Crystal record: CuMgP2O7 (C2/c)

This crystal was built from CuZnP2O7 (C2) by rearranging the Cu and Zn atoms into a pattern of space group C2/c, then replacing Zn by Mg.

How was it computed?
We optimised the atoms and lattice with plane-wave HSE06 in VASP, keeping the symmetry. For comparison we relaxed it with r2SCAN (VASP) and the machine-learned potential MACE-MPA-0.

Computing times, on virtual CPUs of a shared AMD EPYC server
Method | k-points | One run
HSE06 (VASP) | 2×2×2 | 21 min on 16 CPUs
r2SCAN (VASP) | 4×4×4 | 8.7 min on 16 CPUs
B1WC (VASP) | 2×2×2 | 12 min on 16 CPUs
MACE-MPA-0 | n/a | under 1 s on 1 CPU
One run is the wall time to compute the 22-atom cell from scratch, at fixed geometry with those k-points, plus any analysis of its bands, orbitals and charges, which differs between methods. Semilocal runs correct the energies, forces and stresses of HSE06 (VASP) for a coarse k-mesh, and a single run's time leaves them out.

The formation energy's elemental references include orthorhombic P. The HSE06 k-mesh is coarse, which can put its gap about 0.1 eV off. Bulk CuMgP2O7 was computed with parallel spins. At its relaxed geometry under PBEsol, one antiparallel start ends within 15 meV per magnetic atom, so the true order is left open. That test may not hold for HSE06, which finds much larger moments.

What does the calculation predict?
Method | Band gap (eV) | Formation energy (eV/atom) | Spin moment per atom (μB) | Volume per atom (Å³)
HSE06 | 3.70 | −2.278 | 0.09 | 10.80
r2SCAN | 0.74 | −2.334 | 0.09 | 10.69
MACE-MPA-0 | n/a | −2.217 | n/a | 11.25

In HSE06 the valence edge is mainly O p and Cu d; the conduction edge is mainly Cu d. PBEsol+DMFT in the program w2dynamics has no result, as its Monte Carlo chains kept copper's hole in too low an orbital.

What is known of its stability?
At 0 K, MACE-MPA-0 finds it unstable against strain.

Where are the atoms?
data_CuMgP2O7
_symmetry_space_group_name_H-M 'C2/c'
_symmetry_Int_Tables_number 15
_cell_length_a 9.571
_cell_length_b 8.208
_cell_length_c 6.66
_cell_angle_alpha 90
_cell_angle_beta 114.76
_cell_angle_gamma 90
loop_
_atom_site_label
_atom_site_fract_x
_atom_site_fract_y
_atom_site_fract_z
O1 0.25 0.75 0
O2 0.3574 0.2481 0.2267
O3 0.1157 0.4064 0.1561
O4 0.1082 0.1007 0.1427
P1 0.2034 0.2503 0.2445
Cu1 0 0.561 0.25
Mg1 0 0.0638 0.75